Relaxed structures: Pb2AlTaO6

In Pb2AlTaO6, every Pb atom was replaced by Ge or Sn. Each began in the structure of Pb2AlTaO6, and the atoms and the lattice relaxed within its symmetry.

Pb2AlTaO6 (R-3), relaxed in rMS-RPBEl (VASP):
{"group": "R-3", "cell": {"a": 5.587, "c": 13.686}, "sites": [["Al", "3a", 0, 0, 0], ["O", "18f", 0.0049, 0.5037, 0.7488], ["Pb", "6c", 0, 0, 0.25], ["Ta", "3b", 0, 0, 0.5]]}

Pb2AlTaO6 (R-3), relaxed in r2SCAN (VASP):
{"group": "R-3", "cell": {"a": 5.551, "c": 13.597}, "sites": [["Al", "3a", 0, 0, 0], ["O", "18f", 0.0057, 0.5025, 0.7486], ["Pb", "6c", 0, 0, 0.25], ["Ta", "3b", 0, 0, 0.5]]}

Pb2AlTaO6 (R-3), relaxed in HSE06 (our DFT code):
{"group": "R-3", "cell": {"a": 5.542, "c": 13.574}, "sites": [["Al", "3a", 0, 0, 0], ["O", "18f", 0.0048, 0.5025, 0.7488], ["Pb", "6c", 0, 0, 0.25], ["Ta", "3b", 0, 0, 0.5]]}

Ge2AlTaO6 (R-3m), unstable to distortion according to a learned potential, relaxed in r2SCAN (VASP):
{"group": "R-3m", "cell": {"a": 5.53, "c": 13.488}, "sites": [["Al", "3a", 0, 0, 0], ["Ge", "6c", 0, 0, 0.1977], ["O", "18h", 0.0253, 0.5126, 0.7571], ["Ta", "3b", 0, 0, 0.5]]}

Ge2AlTaO6 (R-3m), unstable to distortion according to a learned potential, relaxed in HSE06 (our DFT code):
{"group": "R-3m", "cell": {"a": 5.515, "c": 13.516}, "sites": [["Al", "3a", 0, 0, 0], ["Ge", "6c", 0, 0, 0.1969], ["O", "18h", 0.0246, 0.5123, 0.7575], ["Ta", "3b", 0, 0, 0.5]]}

Sn2AlTaO6 (R-3), unstable to distortion according to a learned potential, relaxed in rMS-RPBEl (VASP):
{"group": "R-3", "cell": {"a": 5.587, "c": 13.569}, "sites": [["Al", "3a", 0, 0, 0], ["O", "18f", 0.0135, 0.4839, 0.7529], ["Sn", "6c", 0, 0, 0.2306], ["Ta", "3b", 0, 0, 0.5]]}

Sn2AlTaO6 (R-3), held on the lattice of Pb2AlTaO6, relaxed in PBEsol (our DFT code):
{"group": "R-3", "cell": {"a": 5.535, "c": 13.558}, "sites": [["Al", "3a", 0, 0, 0], ["O", "18f", 0.0115, 0.5368, 0.7519], ["Sn", "6c", 0, 0, 0.2365], ["Ta", "3b", 0, 0, 0.5]]}

Sn2AlTaO6 (R-3), held on the lattice of Pb2AlTaO6, relaxed in r2SCAN (VASP):
{"group": "R-3", "cell": {"a": 5.551, "c": 13.597}, "sites": [["Al", "3a", 0, 0, 0], ["O", "18f", 0.0156, 0.5199, 0.7535], ["Sn", "6c", 0, 0, 0.2291], ["Ta", "3b", 0, 0, 0.5]]}
